Relaxed structures: Ir2NiCuAl6

Hydrostatic pressure was applied to Ir2NiCuAl6. The atoms and the lattice relaxed at each pressure.

Ir2NiCuAl6 (Amm2), at 2.5 GPa, relaxed in r2SCAN (VASP):
{"group": "Amm2", "cell": {"a": 4.385, "b": 4.386, "c": 13.865}, "sites": [["Al", "2a", 0, 0, 0.1949], ["Al", "2a", 0, 0, 0.8052], ["Al", "2a", 0, 0, 0.9986], ["Al", "2b", 0.5, 0, 0.3087], ["Al", "2b", 0.5, 0, 0.4997], ["Al", "2b", 0.5, 0, 0.6956], ["Cu", "2b", 0.5, 0, 0.1031], ["Ir", "2a", 0, 0, 0.6048], ["Ir", "2b", 0.5, 0, 0.8952], ["Ni", "2a", 0, 0, 0.3941]]}

Ir2NiCuAl6 (Amm2), at 2.5 GPa, relaxed in PBEsol (VASP):
{"group": "Amm2", "cell": {"a": 4.399, "b": 4.399, "c": 13.784}, "sites": [["Al", "2a", 0, 0, 0.1948], ["Al", "2a", 0, 0, 0.8052], ["Al", "2a", 0, 0, 0.9986], ["Al", "2b", 0.5, 0, 0.3087], ["Al", "2b", 0.5, 0, 0.4998], ["Al", "2b", 0.5, 0, 0.6955], ["Cu", "2b", 0.5, 0, 0.1029], ["Ir", "2a", 0, 0, 0.6047], ["Ir", "2b", 0.5, 0, 0.8954], ["Ni", "2a", 0, 0, 0.3942]]}

Ir2NiCuAl6 (Amm2), at 5 GPa, relaxed in r2SCAN (VASP):
{"group": "Amm2", "cell": {"a": 4.364, "b": 4.365, "c": 13.814}, "sites": [["Al", "2a", 0, 0, 0.1951], ["Al", "2a", 0, 0, 0.8051], ["Al", "2a", 0, 0, 0.9986], ["Al", "2b", 0.5, 0, 0.3085], ["Al", "2b", 0.5, 0, 0.4996], ["Al", "2b", 0.5, 0, 0.6957], ["Cu", "2b", 0.5, 0, 0.1031], ["Ir", "2a", 0, 0, 0.6047], ["Ir", "2b", 0.5, 0, 0.8953], ["Ni", "2a", 0, 0, 0.3942]]}

Ir2NiCuAl6 (Amm2), at 5 GPa, relaxed in PBEsol (VASP):
{"group": "Amm2", "cell": {"a": 4.377, "b": 4.378, "c": 13.733}, "sites": [["Al", "2a", 0, 0, 0.195], ["Al", "2a", 0, 0, 0.8052], ["Al", "2a", 0, 0, 0.9987], ["Al", "2b", 0.5, 0, 0.3084], ["Al", "2b", 0.5, 0, 0.4998], ["Al", "2b", 0.5, 0, 0.6956], ["Cu", "2b", 0.5, 0, 0.103], ["Ir", "2a", 0, 0, 0.6046], ["Ir", "2b", 0.5, 0, 0.8956], ["Ni", "2a", 0, 0, 0.3942]]}

Ir2NiCuAl6 (Amm2), at 10 GPa, relaxed in r2SCAN (VASP):
{"group": "Amm2", "cell": {"a": 4.325, "b": 4.327, "c": 13.72}, "sites": [["Al", "2a", 0, 0, 0.1954], ["Al", "2a", 0, 0, 0.805], ["Al", "2a", 0, 0, 0.9987], ["Al", "2b", 0.5, 0, 0.3081], ["Al", "2b", 0.5, 0, 0.4996], ["Al", "2b", 0.5, 0, 0.6959], ["Cu", "2b", 0.5, 0, 0.1032], ["Ir", "2a", 0, 0, 0.6044], ["Ir", "2b", 0.5, 0, 0.8955], ["Ni", "2a", 0, 0, 0.3943]]}

Ir2NiCuAl6 (Amm2), at 10 GPa, relaxed in PBEsol (VASP):
{"group": "Amm2", "cell": {"a": 4.337, "b": 4.338, "c": 13.639}, "sites": [["Al", "2a", 0, 0, 0.1953], ["Al", "2a", 0, 0, 0.805], ["Al", "2a", 0, 0, 0.9987], ["Al", "2b", 0.5, 0, 0.308], ["Al", "2b", 0.5, 0, 0.4997], ["Al", "2b", 0.5, 0, 0.6957], ["Cu", "2b", 0.5, 0, 0.1031], ["Ir", "2a", 0, 0, 0.6043], ["Ir", "2b", 0.5, 0, 0.8957], ["Ni", "2a", 0, 0, 0.3943]]}
